Relaxed structures: WMo2S5Te

One point defect at a time was put into WMo2S5Te: W-on-S antisite (site 1 of 5); Mo-on-W antisite. The perfect cell has 63 atoms. Its lattice was held, and the atoms relaxed.

WMo2S5Te (P3m1), relaxed in r2SCAN+rVV10:
{"group": "P3m1", "cell": {"a": 3.229, "c": 19.065}, "sites": [["Mo", "1b", "1/3", "2/3", 0.6818], ["Mo", "1c", "2/3", "1/3", 0.3247], ["S", "1a", 0, 0, 0.7609], ["S", "1b", "1/3", "2/3", 0.2439], ["S", "1b", "1/3", "2/3", 0.4053], ["S", "1c", "2/3", "1/3", 0.0828], ["S", "1c", "2/3", "1/3", 0.9209], ["Te", "1a", 0, 0, 0.5798], ["W", "1a", 0, 0, 0.0019]]}

A neutral W-on-S antisite (site 1 of 5) in WMo2S5Te (P3m1), 63-atom cell, relaxed in r2SCAN+rVV10:
{"group": "P3", "cell": {"a": 8.544, "c": 19.065}, "sites": [["Mo", "1b", "1/3", "2/3", 0.3152], ["Mo", "1c", "2/3", "1/3", 0.6758], ["Mo", "3d", 0.0449, 0.8113, 0.3143], ["Mo", "3d", 0.0952, 0.619, 0.676], ["Mo", "3d", 0.238, 0.0476, 0.6759], ["Mo", "3d", 0.4738, 0.0944, 0.3167], ["S", "1b", "1/3", "2/3", 0.5956], ["S", "1b", "1/3", "2/3", 0.7565], ["S", "1c", "2/3", "1/3", 0.0805], ["S", "1c", "2/3", "1/3", 0.9188], ["S", "3d", 0.0476, 0.8096, 0.7565], ["S", "3d", 0.0476, 0.8095, 0.5955], ["S", "3d", 0.0953, 0.6185, 0.0806], ["S", "3d", 0.0954, 0.6188, 0.9187], ["S", "3d", 0.1425, 0.4265, 0.2365], ["S", "3d", 0.2354, 0.0473, 0.0805], ["S", "3d", 0.2393, 0.048, 0.9184], ["S", "3d", 0.4297, 0.286, 0.2369], ["S", "3d", 0.4761, 0.095, 0.5955], ["S", "3d", 0.4762, 0.0954, 0.7564], ["Te", "1a", 0, 0, 0.4219], ["Te", "3d", 0.1443, 0.4287, 0.4195], ["Te", "3d", 0.4308, 0.2862, 0.4208], ["W", "1a", 0, 0, 0.2294], ["W", "1a", 0, 0, 0.9982], ["W", "3d", 0.1432, 0.4284, 0.9997], ["W", "3d", 0.4287, 0.2863, 0.9997]]}

A neutral W-on-S antisite (site 1 of 5) in WMo2S5Te (P3m1), 63-atom cell, relaxed in rVV10:
{"group": "P3", "cell": {"a": 8.672, "c": 19.006}, "sites": [["Mo", "1b", "1/3", "2/3", 0.3155], ["Mo", "1c", "2/3", "1/3", 0.6763], ["Mo", "3d", 0.0451, 0.8111, 0.3142], ["Mo", "3d", 0.0952, 0.619, 0.6766], ["Mo", "3d", 0.2379, 0.0476, 0.6765], ["Mo", "3d", 0.4738, 0.0946, 0.317], ["S", "1b", "1/3", "2/3", 0.595], ["S", "1b", "1/3", "2/3", 0.7583], ["S", "1c", "2/3", "1/3", 0.0809], ["S", "1c", "2/3", "1/3", 0.9165], ["S", "3d", 0.0476, 0.8096, 0.7583], ["S", "3d", 0.0476, 0.8095, 0.5948], ["S", "3d", 0.0953, 0.6184, 0.081], ["S", "3d", 0.0954, 0.6187, 0.9164], ["S", "3d", 0.1426, 0.4275, 0.2355], ["S", "3d", 0.2354, 0.0474, 0.0808], ["S", "3d", 0.2394, 0.0481, 0.9161], ["S", "3d", 0.4305, 0.2866, 0.2359], ["S", "3d", 0.476, 0.0949, 0.5948], ["S", "3d", 0.4762, 0.0955, 0.7582], ["Te", "1a", 0, 0, 0.4238], ["Te", "3d", 0.1441, 0.4285, 0.4218], ["Te", "3d", 0.4306, 0.2862, 0.423], ["W", "1a", 0, 0, 0.228], ["W", "1a", 0, 0, 0.997], ["W", "3d", 0.1433, 0.4285, 0.9987], ["W", "3d", 0.4288, 0.2864, 0.9987]]}

A neutral Mo-on-W antisite in WMo2S5Te (P3m1), 63-atom cell, relaxed in r2SCAN+rVV10:
{"group": "P3", "cell": {"a": 8.544, "c": 19.065}, "sites": [["Mo", "1a", 0, 0, 0.998], ["Mo", "1b", "1/3", "2/3", 0.3182], ["Mo", "1c", "2/3", "1/3", 0.6754], ["Mo", "3d", 0.0476, 0.8095, 0.3181], ["Mo", "3d", 0.0952, 0.6191, 0.6754], ["Mo", "3d", 0.2381, 0.0476, 0.6754], ["Mo", "3d", 0.4762, 0.0952, 0.3182], ["S", "1a", 0, 0, 0.2391], ["S", "1b", "1/3", "2/3", 0.5948], ["S", "1b", "1/3", "2/3", 0.7561], ["S", "1c", "2/3", "1/3", 0.079], ["S", "1c", "2/3", "1/3", 0.9173], ["S", "3d", 0.0476, 0.8095, 0.7561], ["S", "3d", 0.0476, 0.8095, 0.5948], ["S", "3d", 0.0953, 0.6199, 0.9173], ["S", "3d", 0.0953, 0.6199, 0.0789], ["S", "3d", 0.1428, 0.4286, 0.2391], ["S", "3d", 0.2388, 0.0476, 0.079], ["S", "3d", 0.2389, 0.0477, 0.9172], ["S", "3d", 0.4286, 0.2857, 0.2391], ["S", "3d", 0.4762, 0.0952, 0.5948], ["S", "3d", 0.4762, 0.0952, 0.7561], ["Te", "1a", 0, 0, 0.4202], ["Te", "3d", 0.1429, 0.4286, 0.4202], ["Te", "3d", 0.4286, 0.2857, 0.4202], ["W", "3d", 0.1419, 0.4286, 0.9981], ["W", "3d", 0.4283, 0.2848, 0.9981]]}

A neutral Mo-on-W antisite in WMo2S5Te (P3m1), 63-atom cell, relaxed in rVV10:
{"group": "P3", "cell": {"a": 8.672, "c": 19.006}, "sites": [["Mo", "1a", 0, 0, 0.9981], ["Mo", "1b", "1/3", "2/3", 0.3173], ["Mo", "1c", "2/3", "1/3", 0.6758], ["Mo", "3d", 0.0476, 0.8095, 0.3172], ["Mo", "3d", 0.0952, 0.6191, 0.6758], ["Mo", "3d", 0.2381, 0.0476, 0.6758], ["Mo", "3d", 0.4762, 0.0952, 0.3173], ["S", "1a", 0, 0, 0.2371], ["S", "1b", "1/3", "2/3", 0.594], ["S", "1b", "1/3", "2/3", 0.7578], ["S", "1c", "2/3", "1/3", 0.0804], ["S", "1c", "2/3", "1/3", 0.916], ["S", "3d", 0.0476, 0.8095, 0.7578], ["S", "3d", 0.0476, 0.8095, 0.594], ["S", "3d", 0.0953, 0.6199, 0.9161], ["S", "3d", 0.0953, 0.6199, 0.0803], ["S", "3d", 0.1428, 0.4286, 0.2372], ["S", "3d", 0.2388, 0.0476, 0.0804], ["S", "3d", 0.2388, 0.0476, 0.916], ["S", "3d", 0.4286, 0.2857, 0.2372], ["S", "3d", 0.4762, 0.0952, 0.7578], ["S", "3d", 0.4762, 0.0952, 0.5941], ["Te", "1a", 0, 0, 0.4214], ["Te", "3d", 0.1429, 0.4286, 0.4214], ["Te", "3d", 0.4286, 0.2857, 0.4214], ["W", "3d", 0.1419, 0.4285, 0.9981], ["W", "3d", 0.4282, 0.2848, 0.9981]]}
